Relaxed structures: Mo

In pure Mo, a fraction x of the Mo atoms was replaced by V. Every composition used one cell of 4 atoms, and the atoms and the lattice relaxed.

Mo (Im-3m), relaxed in MS-PBEl (VASP):
{"group": "Im-3m", "cell": {"a": 3.149}, "sites": [["Mo", "2a", 0, 0, 0]]}

VMo3 (Fm-3m), relaxed in rSCAN (VASP):
{"group": "Fm-3m", "cell": {"a": 6.212}, "sites": [["Mo", "4b", 0, 0, 0.5], ["Mo", "8c", 0.25, 0.25, 0.25], ["V", "4a", 0, 0, 0]]}

VMo3 (Fm-3m), relaxed in MS-PBEl (VASP):
{"group": "Fm-3m", "cell": {"a": 6.215}, "sites": [["Mo", "4b", 0, 0, 0.5], ["Mo", "8c", 0.25, 0.25, 0.25], ["V", "4a", 0, 0, 0]]}

VMo (Pm-3m), relaxed in LDA (Quantum ESPRESSO):
{"group": "Pm-3m", "cell": {"a": 3.012}, "sites": [["Mo", "1a", 0, 0, 0], ["V", "1b", 0.5, 0.5, 0.5]]}

VMo (Pm-3m), relaxed in rSCAN (VASP):
{"group": "Pm-3m", "cell": {"a": 3.056}, "sites": [["Mo", "1a", 0, 0, 0], ["V", "1b", 0.5, 0.5, 0.5]]}

VMo (Pm-3m), relaxed in MS-PBEl (VASP):
{"group": "Pm-3m", "cell": {"a": 3.061}, "sites": [["Mo", "1a", 0, 0, 0], ["V", "1b", 0.5, 0.5, 0.5]]}

VMo (Pm-3m), relaxed in WC (SIESTA):
{"group": "Pm-3m", "cell": {"a": 3.048}, "sites": [["Mo", "1a", 0, 0, 0], ["V", "1b", 0.5, 0.5, 0.5]]}

V3Mo (Fm-3m), relaxed in rSCAN (VASP):
{"group": "Fm-3m", "cell": {"a": 6.045}, "sites": [["Mo", "4a", 0, 0, 0], ["V", "4b", 0, 0, 0.5], ["V", "8c", 0.25, 0.25, 0.25]]}

V3Mo (Fm-3m), relaxed in MS-PBEl (VASP):
{"group": "Fm-3m", "cell": {"a": 6.053}, "sites": [["Mo", "4a", 0, 0, 0], ["V", "4b", 0, 0, 0.5], ["V", "8c", 0.25, 0.25, 0.25]]}

V (Im-3m), relaxed in rSCAN (VASP):
{"group": "Im-3m", "cell": {"a": 2.979}, "sites": [["V", "2a", 0, 0, 0]]}

V (Im-3m), relaxed in MS-PBEl (VASP):
{"group": "Im-3m", "cell": {"a": 2.991}, "sites": [["V", "2a", 0, 0, 0]]}
